Relaxed structures from a DFT study of N on O's site in ZrO2 (P21/c)

They can include metastable forms and reference structures, such as a clean host or a free molecule. Learned potentials proposed many of the starting structures, and made any amorphous part.

A periodic cell (NO47Zr24, charge -1), relaxed in r2SCAN:
72
Lattice="6.0144 -5.2253 -5.2696 6.0144 5.2253 -5.2696 3.4302 0 10.5104" pbc="T T T"
O 8.533 0.859 -7.081
Zr 10.278 -0.221 -6.802
Zr 7.359 -2.843 -6.39
Zr 7.357 2.379 -6.354
O 9.097 -1.752 -6.098
O 10.918 1.267 -5.396
O 6.275 -1.271 -5.204
O 11.42 -1.266 -5.163
O 6.255 3.956 -5.149
O 8.112 -3.487 -4.465
O 8.091 1.748 -4.446
Zr 9.842 -2.391 -4.179
Zr 9.817 2.822 -4.169
Zr 4.722 -2.374 -4.137
Zr 12.078 0.234 -3.759
Zr 6.877 0.16 -3.715
O 8.676 -0.862 -3.473
O 5.328 -3.935 -2.767
O 10.509 1.349 -2.763
O 5.333 1.37 -2.747
N 5.825 -1.349 -2.547
O 10.991 -1.346 -2.535
O 5.838 3.877 -2.52
O 7.677 -4.34 -1.84
O 2.517 0.882 -1.84
O 7.692 0.889 -1.821
O 12.827 0.873 -1.828
Zr 4.29 -0.254 -1.556
Zr 9.41 -0.218 -1.548
Zr 14.561 -0.219 -1.549
Zr 6.461 -2.802 -1.151
Zr 6.49 2.385 -1.114
O 3.058 -1.745 -0.815
O 8.237 -1.741 -0.836
O 8.214 3.494 -0.821
O 4.929 1.261 -0.12
O 10.064 1.272 -0.133
O 5.386 -1.279 0.135
O 10.561 -1.263 0.091
O 7.24 -3.477 0.819
O 7.245 1.738 0.811
O 12.392 1.741 0.804
Zr 8.969 -2.393 1.076
Zr 8.974 2.833 1.095
Zr 0.909 0.221 1.524
Zr 6.049 0.215 1.517
Zr 11.219 0.224 1.502
O 2.637 -0.873 1.817
O 7.789 -0.871 1.795
O 12.943 -0.883 1.789
O 7.788 4.354 1.801
O 9.618 -3.884 2.492
O 4.481 1.347 2.504
O 9.639 1.34 2.497
O 10.12 -1.354 2.709
O 10.108 3.875 2.738
O 4.96 -1.338 2.754
O 6.812 0.876 3.431
Zr 3.382 -0.215 3.731
Zr 8.549 -0.224 3.711
Zr 5.629 2.393 4.143
Zr 5.637 -2.827 4.162
O 7.357 -1.725 4.432
O 7.362 3.484 4.425
O 9.219 -3.96 5.124
O 4.051 1.273 5.132
O 9.189 1.257 5.134
O 4.521 -1.268 5.372
O 6.38 1.742 6.056
Zr 8.119 2.83 6.35
Zr 5.197 0.22 6.782
O 6.875 -0.899 7.05

A periodic cell (NO47Zr24, charge +1), relaxed in r2SCAN:
72
Lattice="6.0144 -5.2253 -5.2696 6.0144 5.2253 -5.2696 3.4302 0 10.5104" pbc="T T T"
O 8.528 0.869 -7.098
Zr 10.262 -0.218 -6.818
Zr 7.382 -2.814 -6.419
Zr 7.353 2.385 -6.367
O 9.107 -1.768 -6.122
O 10.897 1.285 -5.419
O 6.311 -1.313 -5.231
O 11.394 -1.245 -5.158
O 6.229 3.929 -5.16
O 8.124 -3.527 -4.514
O 8.093 1.739 -4.468
Zr 9.807 -2.367 -4.16
Zr 9.824 2.817 -4.173
Zr 6.833 0.234 -3.761
Zr 12.057 0.219 -3.756
O 8.569 -0.896 -3.461
O 4.309 -0.775 -3.404
O 5.365 -3.944 -2.79
O 10.484 1.341 -2.776
O 5.339 1.445 -2.692
N 5.523 -1.271 -2.637
O 10.944 -1.329 -2.54
O 5.835 3.914 -2.525
O 2.491 0.831 -1.921
O 7.65 0.896 -1.853
O 7.677 -4.316 -1.85
O 12.825 0.889 -1.834
Zr 14.525 -0.265 -1.571
Zr 9.361 -0.201 -1.566
Zr 4.231 -0.127 -1.36
Zr 6.434 -2.839 -1.128
Zr 6.495 2.427 -1.112
O 3.037 -1.701 -0.823
O 8.124 -1.69 -0.841
O 8.233 3.502 -0.826
O 4.925 1.32 -0.058
O 10.061 1.285 -0.141
O 5.391 -1.251 0.142
O 10.496 -1.259 0.073
O 7.204 -3.489 0.759
O 7.262 1.734 0.797
O 12.365 1.787 0.825
Zr 8.912 -2.347 1.054
Zr 8.977 2.821 1.082
Zr 0.934 0.176 1.513
Zr 6.056 0.244 1.55
Zr 11.183 0.214 1.503
O 2.644 -0.884 1.819
O 7.761 -0.872 1.828
O 12.915 -0.883 1.774
O 7.779 4.345 1.799
O 9.587 -3.856 2.455
O 9.626 1.348 2.502
O 4.468 1.362 2.526
O 4.951 -1.342 2.749
O 10.109 -1.339 2.687
O 10.136 3.898 2.709
O 6.806 0.89 3.44
Zr 3.379 -0.204 3.722
Zr 8.541 -0.227 3.728
Zr 5.604 -2.819 4.132
Zr 5.604 2.4 4.141
O 7.331 -1.726 4.443
O 7.322 3.487 4.435
O 9.249 -4.003 5.063
O 4.002 1.301 5.137
O 9.184 1.26 5.137
O 4.556 -1.231 5.377
O 6.375 1.668 6.048
Zr 8.194 -2.6 6.205
Zr 8.098 2.831 6.364
Zr 5.041 0.305 6.748

A periodic cell (NO47Zr24, charge +3), relaxed in r2SCAN:
72
Lattice="6.0144 -5.2253 -5.2696 6.0144 5.2253 -5.2696 3.4302 0 10.5104" pbc="T T T"
O 8.562 0.963 -7.194
Zr 10.195 -0.237 -6.787
Zr 7.328 2.402 -6.413
Zr 7.317 -2.796 -6.304
O 8.968 -1.596 -5.907
O 10.91 1.214 -5.37
O 11.4 -1.307 -5.154
O 6.201 3.95 -5.148
O 6.193 -1.266 -5.041
O 8.19 1.617 -4.605
O 8.174 -3.611 -4.518
Zr 9.881 -2.487 -4.187
Zr 9.808 2.853 -4.211
Zr 6.876 0.357 -3.806
Zr 12.071 0.172 -3.749
O 8.301 -1.201 -3.236
O 10.498 1.334 -2.786
O 5.349 -3.77 -2.743
O 5.359 1.311 -2.722
O 10.843 -1.307 -2.562
O 5.761 3.914 -2.517
N 7.213 -1.403 -2.349
O 7.829 1.12 -2.019
O 7.721 -4.338 -1.856
O 12.851 0.917 -1.901
O 2.525 0.98 -1.859
Zr 14.534 -0.244 -1.544
Zr 4.111 -0.115 -1.453
Zr 9.455 -0.03 -1.527
Zr 6.527 2.431 -1.125
Zr 6.469 -3.004 -1.048
O 7.806 -1.326 -1.028
O 2.945 -1.628 -0.761
O 8.203 3.576 -0.758
O 4.925 1.309 -0.104
O 10.082 1.316 -0.141
O 5.338 -1.287 -0.011
O 10.344 -1.276 0.076
O 12.391 1.646 0.69
O 7.302 1.666 0.716
O 7.315 -3.545 0.754
Zr 8.972 2.849 1.085
Zr 9.012 -2.468 1.206
Zr 0.9 0.207 1.533
Zr 6.1 0.19 1.476
Zr 11.165 0.205 1.513
O 7.78 -0.94 1.783
O 2.57 -0.962 1.865
O 12.823 -0.971 1.872
O 7.729 4.264 1.873
O 9.67 -3.901 2.512
O 4.506 1.321 2.504
O 9.616 1.333 2.481
O 4.964 -1.347 2.674
O 10.12 3.903 2.708
O 10.092 -1.339 2.787
O 6.827 0.918 3.367
Zr 3.418 -0.234 3.716
Zr 8.514 -0.191 3.726
Zr 5.626 -2.815 4.078
Zr 5.599 2.383 4.132
O 7.321 -1.715 4.405
O 7.247 3.566 4.499
O 9.206 -3.958 5.123
O 4.037 1.279 5.15
O 9.177 1.313 5.108
O 4.584 -1.266 5.358
O 6.399 1.663 6
Zr 8.02 -2.502 6.242
Zr 8.065 2.854 6.351
Zr 5.219 0.205 6.758
O 7.143 -0.91 7.184

A periodic cell (NO47Zr24, atomic moments summing to 0.7 μB), relaxed in r2SCAN:
72
Lattice="6.0144 -5.2253 -5.2696 6.0144 5.2253 -5.2696 3.4302 0 10.5104" pbc="T T T"
O 8.533 0.876 -7.09
Zr 10.259 -0.222 -6.803
Zr 7.352 -2.838 -6.379
Zr 7.357 2.397 -6.372
O 9.083 -1.745 -6.096
O 10.915 1.256 -5.386
O 11.412 -1.272 -5.164
O 6.257 3.957 -5.155
O 6.238 -1.276 -5.149
O 8.104 -3.485 -4.461
O 8.105 1.776 -4.455
Zr 9.831 -2.389 -4.17
Zr 9.837 2.835 -4.173
Zr 6.912 0.233 -3.764
Zr 12.068 0.21 -3.745
O 8.67 -0.845 -3.486
O 5.334 -3.868 -2.761
O 10.491 1.343 -2.761
O 5.337 1.39 -2.75
N 5.883 -1.287 -2.466
O 10.978 -1.347 -2.529
O 5.831 3.905 -2.522
O 7.673 -4.371 -1.827
O 2.511 0.884 -1.84
O 7.649 0.854 -1.823
O 12.822 0.861 -1.833
Zr 14.557 -0.227 -1.561
Zr 4.252 -0.203 -1.498
Zr 9.393 -0.229 -1.547
Zr 6.487 -2.879 -1.094
Zr 6.487 2.403 -1.117
O 8.221 -1.758 -0.837
O 3.069 -1.729 -0.816
O 8.233 3.473 -0.841
O 4.92 1.279 -0.111
O 10.059 1.258 -0.136
O 5.412 -1.264 0.118
O 10.544 -1.276 0.096
O 7.242 -3.497 0.829
O 7.245 1.742 0.803
O 12.386 1.723 0.778
Zr 8.968 -2.4 1.088
Zr 8.979 2.827 1.085
Zr 0.912 0.215 1.523
Zr 6.063 0.225 1.519
Zr 11.199 0.209 1.506
O 2.647 -0.861 1.804
O 7.796 -0.87 1.794
O 12.937 -0.874 1.79
O 7.79 4.344 1.795
O 9.636 -3.889 2.489
O 4.481 1.346 2.511
O 9.633 1.34 2.495
O 4.968 -1.344 2.739
O 10.12 -1.348 2.73
O 10.125 3.879 2.725
O 6.81 0.869 3.437
Zr 3.398 -0.224 3.728
Zr 8.54 -0.222 3.714
Zr 5.614 -2.842 4.134
Zr 5.626 2.391 4.148
O 7.357 -1.759 4.406
O 7.359 3.482 4.422
O 9.206 -3.966 5.118
O 4.056 1.258 5.141
O 9.203 1.268 5.121
O 4.548 -1.278 5.369
O 6.385 1.734 6.059
Zr 8.089 -2.431 6.306
Zr 8.113 2.841 6.348
Zr 5.211 0.217 6.776
O 6.974 -0.892 7.058

A periodic cell (NO47Zr24, charge +2, atomic moments summing to 0.8 μB), relaxed in r2SCAN:
72
Lattice="6.0144 -5.2253 -5.2696 6.0144 5.2253 -5.2696 3.4302 0 10.5104" pbc="T T T"
O 8.554 0.897 -7.102
Zr 10.267 -0.214 -6.808
Zr 7.387 -2.792 -6.404
Zr 7.357 2.403 -6.381
O 9.101 -1.738 -6.087
O 10.917 1.275 -5.388
O 6.292 -1.296 -5.179
O 6.239 3.921 -5.151
O 11.405 -1.257 -5.149
O 8.147 -3.544 -4.514
O 8.131 1.73 -4.482
Zr 9.871 2.829 -4.167
Zr 9.822 -2.375 -4.14
Zr 6.941 0.293 -3.778
Zr 12.058 0.192 -3.736
O 8.56 -0.922 -3.426
O 4.021 -0.955 -3.303
O 5.409 -3.882 -2.765
O 10.486 1.33 -2.762
N 5.244 -1.249 -2.717
O 5.334 1.362 -2.702
O 10.947 -1.334 -2.523
O 5.834 3.894 -2.52
O 2.472 0.881 -1.914
O 7.656 0.888 -1.86
O 7.707 -4.342 -1.838
O 12.841 0.884 -1.841
Zr 14.531 -0.281 -1.57
Zr 9.38 -0.208 -1.537
Zr 4.16 -0.053 -1.297
Zr 6.504 -2.903 -1.056
Zr 6.509 2.427 -1.103
O 3.027 -1.664 -0.778
O 8.13 -1.69 -0.816
O 8.241 3.493 -0.824
O 10.067 1.275 -0.135
O 4.935 1.345 -0.035
O 10.509 -1.27 0.091
O 5.407 -1.246 0.114
O 7.242 -3.529 0.767
O 7.282 1.717 0.784
O 12.384 1.744 0.786
Zr 8.941 -2.347 1.081
Zr 8.99 2.815 1.08
Zr 0.955 0.164 1.524
Zr 11.197 0.211 1.512
Zr 6.083 0.242 1.553
O 2.655 -0.902 1.831
O 7.775 -0.882 1.833
O 12.925 -0.894 1.797
O 7.778 4.315 1.814
O 9.59 -3.855 2.459
O 4.485 1.35 2.535
O 9.641 1.351 2.505
O 4.975 -1.352 2.735
O 10.122 -1.327 2.714
O 10.151 3.902 2.708
O 6.83 0.901 3.433
Zr 3.411 -0.223 3.726
Zr 8.551 -0.212 3.731
Zr 5.607 -2.837 4.123
Zr 5.613 2.39 4.151
O 7.339 -1.728 4.421
O 7.324 3.487 4.459
O 9.274 -4.025 5.061
O 4.014 1.293 5.146
O 9.213 1.269 5.135
O 4.567 -1.243 5.372
O 6.396 1.641 6.048
Zr 8.201 -2.642 6.125
Zr 8.102 2.821 6.367
Zr 5.042 0.301 6.746

A periodic cell (NO47Zr24, charge +5), relaxed in r2SCAN:
72
Lattice="6.0144 -5.2253 -5.2696 6.0144 5.2253 -5.2696 3.4302 0 10.5104" pbc="T T T"
O 8.5 0.77 -7.035
Zr 10.239 -0.264 -6.796
Zr 7.342 -2.778 -6.403
Zr 7.366 2.389 -6.424
O 9.104 -1.764 -6.069
O 10.946 1.186 -5.353
O 11.463 -1.307 -5.157
O 6.295 3.973 -5.207
O 6.29 -1.367 -5.079
O 8.286 -3.716 -4.627
O 8.159 1.791 -4.495
Zr 9.953 2.675 -4.171
Zr 9.966 -2.397 -4.143
Zr 7.198 0.19 -3.924
Zr 12.113 0.142 -3.701
O 8.663 -1.021 -3.422
O 4.037 -0.641 -3.363
N 5.041 0.077 -3.089
O 5.455 -3.662 -2.714
O 10.49 1.26 -2.733
O 4.828 1.237 -2.626
O 5.838 3.794 -2.573
O 10.984 -1.355 -2.506
O 7.508 0.795 -1.976
O 7.705 -4.419 -1.855
O 2.369 0.808 -1.851
O 12.875 0.898 -1.816
Zr 9.394 -0.242 -1.503
Zr 6.593 2.399 -1.064
Zr 6.533 -2.911 -0.97
O 3.123 -1.87 -0.964
O 8.301 3.437 -0.915
O 8.137 -1.697 -0.795
Zr 3.449 0.002 -0.403
O 10.058 1.244 -0.14
O 4.983 1.302 -0.063
O 5.359 -1.287 0.094
O 10.523 -1.293 0.096
O 7.275 -3.564 0.792
O 7.334 1.681 0.755
O 12.302 1.812 0.861
Zr 8.975 -2.382 1.099
Zr 9.04 2.803 1.076
O 2.769 -0.791 1.513
Zr 6.154 0.18 1.524
Zr 11.179 0.182 1.523
Zr 0.874 0.178 1.596
O 12.994 -0.797 1.752
O 7.811 4.288 1.808
O 7.799 -0.93 1.865
O 9.604 -3.873 2.465
O 4.527 1.309 2.509
O 9.636 1.337 2.512
O 4.957 -1.404 2.717
O 10.129 -1.334 2.74
O 10.181 3.885 2.668
O 6.851 0.887 3.418
Zr 3.461 -0.215 3.703
Zr 8.575 4.984 3.663
Zr 8.544 -0.2 3.753
Zr 5.593 -2.849 4.126
Zr 5.629 2.366 4.135
O 7.345 3.51 4.427
O 7.313 -1.689 4.488
O 9.237 -3.988 5.148
O 4.038 1.263 5.128
O 9.23 1.253 5.193
O 4.578 -1.244 5.35
O 6.407 1.681 6.042
Zr 8.089 -2.637 6.153
Zr 8.075 2.91 6.225
Zr 5.092 0.27 6.737

A periodic cell (NO47Zr24, charge +4, atomic moments summing to 0.8 μB), relaxed in r2SCAN:
72
Lattice="6.0144 -5.2253 -5.2696 6.0144 5.2253 -5.2696 3.4302 0 10.5104" pbc="T T T"
O 8.559 0.974 -7.176
Zr 10.177 -0.257 -6.791
Zr 7.309 -2.788 -6.292
O 8.958 -1.585 -5.88
O 10.865 1.186 -5.335
O 11.418 -1.319 -5.168
O 6.196 3.962 -5.153
O 6.187 -1.245 -5.023
O 8.165 1.651 -4.572
O 8.177 -3.598 -4.502
Zr 9.92 -2.507 -4.212
Zr 9.806 2.879 -4.204
Zr 6.841 0.398 -3.855
Zr 12.071 0.16 -3.727
O 8.305 -1.172 -3.274
O 10.484 1.356 -2.771
O 5.328 -3.759 -2.724
O 5.354 1.312 -2.741
O 10.834 -1.301 -2.568
O 5.752 3.909 -2.526
N 7.424 -1.581 -2.346
O 7.763 0.977 -1.978
O 12.838 0.924 -1.896
O 2.521 1.007 -1.868
O 7.673 -4.357 -1.828
Zr 14.531 -0.231 -1.539
Zr 4.086 -0.102 -1.461
Zr 9.514 0.016 -1.507
O 8.009 -1.557 -1.13
Zr 6.533 2.429 -1.13
Zr 6.371 -3.048 -1.001
O 8.221 3.538 -0.792
O 2.953 -1.617 -0.745
O 5.391 -1.304 -0.058
O 4.933 1.296 -0.106
O 10.091 1.342 -0.127
O 10.355 -1.258 0.091
O 7.301 1.675 0.714
O 12.388 1.65 0.688
O 7.285 -3.543 0.76
Zr 8.97 2.856 1.085
Zr 9.012 -2.47 1.212
Zr 0.891 0.213 1.541
Zr 6.107 0.2 1.484
Zr 11.163 0.215 1.524
O 7.783 -0.931 1.758
O 12.801 -0.982 1.891
O 2.567 -0.944 1.862
O 7.732 4.273 1.871
O 9.661 -3.896 2.52
O 4.499 1.327 2.514
O 9.616 1.345 2.478
O 4.962 -1.332 2.655
O 10.123 3.915 2.706
O 10.08 -1.335 2.796
O 6.83 0.935 3.353
Zr 3.402 -0.216 3.714
Zr 8.511 -0.177 3.713
Zr 5.632 -2.784 4.078
Zr 5.596 2.391 4.137
Zr 10.756 2.426 4.084
O 7.324 -1.699 4.402
O 7.232 3.589 4.503
O 9.205 -3.943 5.136
O 9.176 1.335 5.09
O 4.024 1.295 5.157
O 4.577 -1.247 5.348
O 6.404 1.654 5.984
Zr 8.003 -2.498 6.24
Zr 8.049 2.873 6.341
Zr 5.206 0.217 6.751
O 7.142 -0.906 7.19

A periodic cell (NO47Zr24, charge -1), relaxed in r2SCAN:
72
Lattice="6.0144 -5.2253 -5.2696 6.0144 5.2253 -5.2696 3.4302 0 10.5104" pbc="T T T"
O 8.522 0.862 -7.083
Zr 10.276 -0.213 -6.807
Zr 7.355 -2.841 -6.382
Zr 7.347 2.395 -6.368
O 9.085 -1.733 -6.099
O 10.917 1.26 -5.383
O 6.262 -1.27 -5.163
O 11.417 -1.272 -5.16
O 6.248 3.943 -5.158
O 8.125 -3.489 -4.499
O 8.105 1.732 -4.459
Zr 9.84 -2.392 -4.18
Zr 9.853 2.829 -4.176
Zr 12.078 0.224 -3.753
Zr 6.918 0.212 -3.749
O 8.648 -0.886 -3.458
O 5.262 -3.881 -2.775
O 5.345 1.333 -2.764
O 10.492 1.338 -2.761
O 5.827 -1.348 -2.54
O 10.978 -1.345 -2.53
O 5.807 3.857 -2.524
N 7.656 -4.354 -1.822
O 2.526 0.872 -1.83
O 7.669 0.866 -1.833
O 12.817 0.863 -1.82
Zr 4.258 -0.229 -1.539
Zr 9.405 -0.226 -1.538
Zr 14.563 -0.218 -1.539
Zr 6.501 -2.873 -1.132
Zr 6.489 2.386 -1.117
O 3.07 -1.753 -0.837
O 8.219 -1.712 -0.804
O 8.233 3.441 -0.833
O 4.911 1.275 -0.136
O 10.059 1.262 -0.132
O 10.561 -1.267 0.099
O 5.369 -1.238 0.111
O 7.235 1.739 0.81
O 12.38 1.748 0.794
O 7.214 -3.444 0.858
Zr 8.969 -2.388 1.086
Zr 8.973 2.832 1.087
Zr 6.05 0.212 1.516
Zr 11.213 0.221 1.506
Zr 0.934 0.247 1.578
O 2.646 -0.899 1.785
O 7.8 -0.857 1.803
O 12.935 -0.878 1.783
O 7.795 4.36 1.795
O 9.634 -3.884 2.495
O 4.5 1.349 2.494
O 9.633 1.347 2.497
O 4.991 -1.358 2.722
O 10.117 -1.348 2.722
O 10.117 3.883 2.733
O 6.815 0.871 3.442
Zr 3.339 -0.199 3.712
Zr 8.544 -0.222 3.717
Zr 5.613 -2.826 4.14
Zr 5.624 2.385 4.147
O 7.357 -1.744 4.417
O 7.356 3.485 4.423
O 9.203 -3.946 5.12
O 4.063 1.278 5.145
O 9.202 1.262 5.126
O 4.535 -1.278 5.382
O 6.387 1.734 6.062
Zr 8.111 -2.397 6.341
Zr 8.118 2.836 6.343
Zr 5.193 0.216 6.768
O 6.925 -0.876 7.051

A periodic cell (NO47Zr24, charge +1), relaxed in r2SCAN:
72
Lattice="6.0144 -5.2253 -5.2696 6.0144 5.2253 -5.2696 3.4302 0 10.5104" pbc="T T T"
O 8.519 0.848 -7.097
Zr 10.205 -0.251 -6.759
Zr 7.344 2.383 -6.393
O 9.011 -1.821 -5.951
O 10.93 1.276 -5.42
O 6.288 -1.292 -5.175
O 11.392 -1.259 -5.151
O 6.215 3.896 -5.175
O 8.113 1.723 -4.507
Zr 9.831 2.831 -4.201
Zr 9.903 -2.353 -4.074
Zr 6.932 0.233 -3.761
Zr 12.098 0.245 -3.788
O 8.057 -3.461 -3.608
O 8.686 -0.819 -3.455
O 5.3 -3.915 -2.754
O 5.343 1.347 -2.752
O 10.547 1.363 -2.791
O 5.816 -1.319 -2.55
O 10.992 -1.327 -2.525
O 5.803 3.897 -2.503
N 7.948 -3.978 -2.226
O 7.711 0.968 -1.889
O 12.912 0.977 -1.934
O 2.491 0.896 -1.766
Zr 14.554 -0.227 -1.573
Zr 4.23 -0.2 -1.531
Zr 9.402 -0.18 -1.549
Zr 6.46 -2.804 -1.183
Zr 6.489 2.39 -1.111
O 3.055 -1.74 -0.842
O 8.145 -1.59 -0.792
O 8.155 3.618 -0.806
O 10.1 1.299 -0.163
O 4.9 1.293 -0.115
O 5.379 -1.256 0.086
O 10.537 -1.266 0.081
O 7.343 -3.639 0.569
O 7.296 1.692 0.735
O 12.473 1.664 0.736
Zr 8.959 -2.387 1.006
Zr 8.982 2.853 1.065
Zr 0.794 0.094 1.528
Zr 6.089 0.215 1.485
Zr 11.227 0.225 1.474
O 7.737 -0.972 1.843
O 2.597 -0.92 1.781
O 7.753 4.291 1.847
O 12.889 -0.965 1.875
O 9.629 -3.872 2.439
O 9.657 1.344 2.457
O 4.585 1.351 2.489
O 4.958 -1.32 2.724
O 10.101 -1.335 2.676
O 10.105 3.893 2.723
O 6.882 0.927 3.388
Zr 3.411 -0.213 3.663
Zr 8.537 -0.213 3.705
Zr 10.712 -2.761 4.004
Zr 5.65 -2.817 4.126
Zr 5.647 2.385 4.14
O 7.36 -1.701 4.474
O 7.307 3.563 4.481
O 9.379 -3.961 5.122
O 4.085 1.267 5.098
O 9.201 1.252 5.117
O 4.55 -1.282 5.37
O 6.399 1.689 6.041
Zr 8.082 2.797 6.347
Zr 8.126 -2.378 6.351
Zr 5.184 0.203 6.762
O 6.907 -0.898 7.082

A periodic cell (NO47Zr24, charge +3), relaxed in r2SCAN:
72
Lattice="6.0144 -5.2253 -5.2696 6.0144 5.2253 -5.2696 3.4302 0 10.5104" pbc="T T T"
O 8.48 0.82 -7.058
Zr 10.162 -0.29 -6.76
Zr 7.337 2.383 -6.381
O 9.02 -1.877 -5.961
O 10.805 1.257 -5.35
O 6.3 -1.287 -5.178
O 11.414 -1.267 -5.192
O 6.202 3.937 -5.176
O 8.012 1.836 -4.375
Zr 9.934 -2.367 -4.094
Zr 9.755 2.861 -4.147
Zr 6.926 0.19 -3.753
Zr 12.079 0.221 -3.777
O 8.764 -0.726 -3.554
O 8.024 -3.344 -3.414
O 5.35 -3.961 -2.683
O 5.35 1.341 -2.737
O 10.498 1.349 -2.739
O 5.781 -1.346 -2.55
O 11.033 -1.338 -2.558
O 5.811 3.888 -2.531
N 8.118 -3.567 -1.995
O 12.877 0.935 -1.914
O 7.632 0.735 -1.742
O 2.458 0.867 -1.749
Zr 14.54 -0.232 -1.58
Zr 9.46 -0.141 -1.632
Zr 4.21 -0.174 -1.533
O 8.34 -2.28 -1.313
Zr 6.219 -2.808 -1.111
Zr 6.503 2.38 -1.112
O 8.194 3.58 -0.861
O 3.054 -1.748 -0.798
O 10.1 1.288 -0.155
O 4.889 1.289 -0.101
O 10.39 -1.274 0.024
O 5.365 -1.26 0.092
O 7.237 -3.566 0.614
O 12.467 1.665 0.768
O 7.253 1.758 0.772
Zr 8.958 -2.5 1.035
Zr 8.98 2.837 1.068
Zr 0.758 0.062 1.515
Zr 6.096 0.22 1.48
Zr 11.192 0.206 1.469
O 7.785 -0.94 1.671
O 7.785 4.341 1.804
O 12.878 -0.961 1.862
O 2.579 -0.745 1.862
O 9.6 -3.88 2.458
O 4.583 1.349 2.513
O 9.642 1.33 2.458
O 10.093 -1.36 2.653
O 4.951 -1.34 2.724
O 10.101 3.872 2.727
O 6.855 0.865 3.402
Zr 3.502 -0.216 3.738
Zr 8.548 -0.202 3.681
Zr 10.703 -2.75 4.008
Zr 5.662 -2.83 4.149
Zr 5.65 2.379 4.143
O 7.399 -1.74 4.436
O 7.312 3.525 4.457
O 9.193 1.244 5.113
O 9.392 -3.947 5.162
O 4.088 1.228 5.151
O 4.565 -1.288 5.36
O 6.369 1.712 6.062
Zr 8.124 -2.387 6.335
Zr 8.075 2.777 6.348
Zr 5.198 0.177 6.787
O 6.912 -0.893 7.072

A periodic cell (NO47Zr24, charge +3, atomic moments summing to 1.5 μB), relaxed in r2SCAN:
72
Lattice="6.0144 -5.2253 -5.2696 6.0144 5.2253 -5.2696 3.4302 0 10.5104" pbc="T T T"
O 8.531 0.855 -7.099
Zr 10.198 -0.254 -6.773
Zr 7.336 2.361 -6.399
O 9.024 -1.829 -5.958
O 10.855 1.296 -5.358
O 6.291 -1.322 -5.166
O 11.43 -1.235 -5.187
O 6.182 3.867 -5.189
O 8.059 1.752 -4.457
Zr 9.763 2.816 -4.157
Zr 10.01 -2.308 -4.132
Zr 6.92 0.194 -3.758
Zr 12.095 0.255 -3.771
O 8.046 -3.4 -3.573
O 8.698 -0.86 -3.468
O 10.53 1.357 -2.758
O 5.437 -3.964 -2.672
O 5.335 1.311 -2.748
O 5.788 -1.339 -2.544
O 11.025 -1.313 -2.538
O 5.8 3.847 -2.535
N 8.025 -3.711 -2.336
O 12.929 0.988 -1.954
O 7.709 0.918 -1.878
O 2.477 0.893 -1.764
Zr 9.407 -0.199 -1.556
Zr 14.538 -0.243 -1.589
Zr 4.191 -0.192 -1.536
Zr 6.506 2.355 -1.131
Zr 6.327 -2.715 -1.045
O 3.027 -1.731 -0.79
O 8.123 -1.653 -0.823
O 8.171 3.609 -0.832
O 4.9 1.292 -0.109
O 10.106 1.273 -0.147
O 5.35 -1.269 0.11
O 10.507 -1.295 0.073
O 7.333 -3.668 0.535
O 12.5 1.622 0.739
O 7.282 1.691 0.735
Zr 8.947 -2.409 1.018
Zr 8.971 2.826 1.079
Zr 0.728 -0.041 1.481
Zr 6.087 0.226 1.506
Zr 11.213 0.204 1.475
O 7.713 -0.99 1.828
O 2.57 -0.797 1.842
O 7.751 4.282 1.84
O 12.895 -0.974 1.877
O 9.618 -3.88 2.447
O 9.648 1.327 2.462
O 4.539 1.361 2.5
O 4.942 -1.341 2.742
O 10.085 -1.338 2.673
O 10.097 3.875 2.725
O 6.852 0.909 3.382
Zr 3.503 -0.266 3.745
Zr 8.522 -0.224 3.707
Zr 10.706 -2.756 3.998
Zr 5.662 -2.854 4.147
Zr 5.635 2.391 4.139
O 7.357 -1.708 4.499
O 7.293 3.544 4.48
O 4.048 1.241 5.096
O 9.194 1.225 5.116
O 9.407 -3.986 5.157
O 4.548 -1.297 5.364
O 6.362 1.669 6.037
Zr 8.041 2.742 6.343
Zr 8.12 -2.394 6.358
Zr 5.17 0.182 6.784
O 6.881 -0.929 7.102

A periodic cell (NO47Zr24, atomic moments summing to 0.7 μB), relaxed in r2SCAN:
72
Lattice="6.0144 -5.2253 -5.2696 6.0144 5.2253 -5.2696 3.4302 0 10.5104" pbc="T T T"
O 8.518 0.861 -7.087
Zr 10.258 -0.216 -6.806
Zr 7.338 -2.822 -6.372
Zr 7.345 2.39 -6.376
O 9.077 -1.745 -6.087
O 10.911 1.262 -5.392
O 6.256 -1.27 -5.154
O 11.407 -1.265 -5.163
O 6.251 3.942 -5.165
O 8.096 1.738 -4.458
O 8.102 -3.478 -4.432
Zr 9.839 -2.383 -4.167
Zr 9.835 2.826 -4.175
Zr 12.072 0.221 -3.753
Zr 6.912 0.221 -3.746
O 8.649 -0.865 -3.463
O 5.306 -3.879 -2.757
O 10.488 1.334 -2.759
O 5.34 1.356 -2.753
O 5.815 -1.329 -2.53
O 10.976 -1.349 -2.533
O 5.831 3.896 -2.52
N 7.693 -4.343 -1.799
O 2.506 0.875 -1.808
O 7.667 0.875 -1.819
O 12.818 0.854 -1.826
Zr 14.56 -0.222 -1.551
Zr 4.237 -0.208 -1.533
Zr 9.399 -0.221 -1.544
Zr 6.436 -2.803 -1.112
Zr 6.479 2.398 -1.116
O 8.212 -1.766 -0.856
O 3.071 -1.753 -0.837
O 8.211 3.51 -0.838
O 4.908 1.28 -0.124
O 10.055 1.268 -0.134
O 10.537 -1.271 0.093
O 5.377 -1.245 0.106
O 7.198 -3.443 0.846
O 12.388 1.737 0.795
O 7.237 1.754 0.801
Zr 8.96 -2.404 1.083
Zr 8.974 2.835 1.088
Zr 0.912 0.219 1.518
Zr 6.06 0.223 1.51
Zr 11.202 0.215 1.503
O 2.651 -0.892 1.791
O 7.806 -0.85 1.776
O 12.934 -0.881 1.789
O 7.792 4.358 1.794
O 9.626 -3.88 2.496
O 4.479 1.342 2.509
O 9.63 1.347 2.494
O 5.005 -1.368 2.719
O 10.111 -1.35 2.726
O 10.116 3.88 2.724
O 6.805 0.869 3.434
Zr 3.444 -0.247 3.724
Zr 8.539 -0.218 3.715
Zr 5.631 -2.847 4.142
Zr 5.625 2.393 4.153
O 7.365 -1.75 4.42
O 7.356 3.482 4.424
O 9.204 -3.955 5.126
O 4.068 1.26 5.149
O 9.198 1.262 5.126
O 4.545 -1.285 5.371
O 6.383 1.739 6.068
Zr 8.104 -2.392 6.349
Zr 8.11 2.835 6.343
Zr 5.19 0.221 6.776
O 6.922 -0.867 7.056
